Relaxed structures: HfMn6Sn6

A uniaxial stress strained HfMn6Sn6 along [0001]. Positive strain is tensile. Indices refer to the conventional cell of the ordered crystal (P6/mmm). The atoms and the rest of the lattice relaxed, so that the only stress is the imposed one.

HfMn6Sn6 (P6/mmm), -1.5% uniaxial strain along [0001], spin-polarized, relaxed in PBEsol (VASP):
{"group": "P6/mmm", "cell": {"a": 5.33, "c": 8.681}, "sites": [["Hf", "1a", 0, 0, 0], ["Mn", "6i", 0, 0.5, 0.2473], ["Sn", "2c", "1/3", "2/3", 0], ["Sn", "2d", "1/3", "2/3", 0.5], ["Sn", "2e", 0, 0, 0.3295]]}

HfMn6Sn6 (P6/mmm), -0.75% uniaxial strain along [0001], spin-polarized, relaxed in PBEsol (VASP):
{"group": "P6/mmm", "cell": {"a": 5.322, "c": 8.747}, "sites": [["Hf", "1a", 0, 0, 0], ["Mn", "6i", 0, 0.5, 0.2472], ["Sn", "2c", "1/3", "2/3", 0], ["Sn", "2d", "1/3", "2/3", 0.5], ["Sn", "2e", 0, 0, 0.3288]]}

HfMn6Sn6 (P6/mmm), +0.75% uniaxial strain along [0001], spin-polarized, relaxed in PBEsol (VASP):
{"group": "P6/mmm", "cell": {"a": 5.308, "c": 8.88}, "sites": [["Hf", "1a", 0, 0, 0], ["Mn", "6i", 0, 0.5, 0.2469], ["Sn", "2c", "1/3", "2/3", 0], ["Sn", "2d", "1/3", "2/3", 0.5], ["Sn", "2e", 0, 0, 0.3274]]}

HfMn6Sn6 (P6/mmm), +1.5% uniaxial strain along [0001], spin-polarized, relaxed in PBEsol (VASP):
{"group": "P6/mmm", "cell": {"a": 5.302, "c": 8.946}, "sites": [["Hf", "1a", 0, 0, 0], ["Mn", "6i", 0, 0.5, 0.2468], ["Sn", "2c", "1/3", "2/3", 0], ["Sn", "2d", "1/3", "2/3", 0.5], ["Sn", "2e", 0, 0, 0.3266]]}

HfMn6Sn6 (P6/mmm), +1.5% uniaxial strain along [0001], spin-polarized, relaxed in r2SCAN (VASP) (doubtful):
{"group": "P6/mmm", "cell": {"a": 5.546, "c": 9.283}, "sites": [["Hf", "1a", 0, 0, 0], ["Mn", "6i", 0, 0.5, 0.2453], ["Sn", "2c", "1/3", "2/3", 0], ["Sn", "2d", "1/3", "2/3", 0.5], ["Sn", "2e", 0, 0, 0.3258]]}

HfMn6Sn6 (P6/mmm), +1.5% uniaxial strain along [0001], other dimensions held, spin-polarized, relaxed in PBEsol (VASP):
{"group": "P6/mmm", "cell": {"a": 5.315, "c": 8.946}, "sites": [["Hf", "1a", 0, 0, 0], ["Mn", "6i", 0, 0.5, 0.2468], ["Sn", "2c", "1/3", "2/3", 0], ["Sn", "2d", "1/3", "2/3", 0.5], ["Sn", "2e", 0, 0, 0.3266]]}
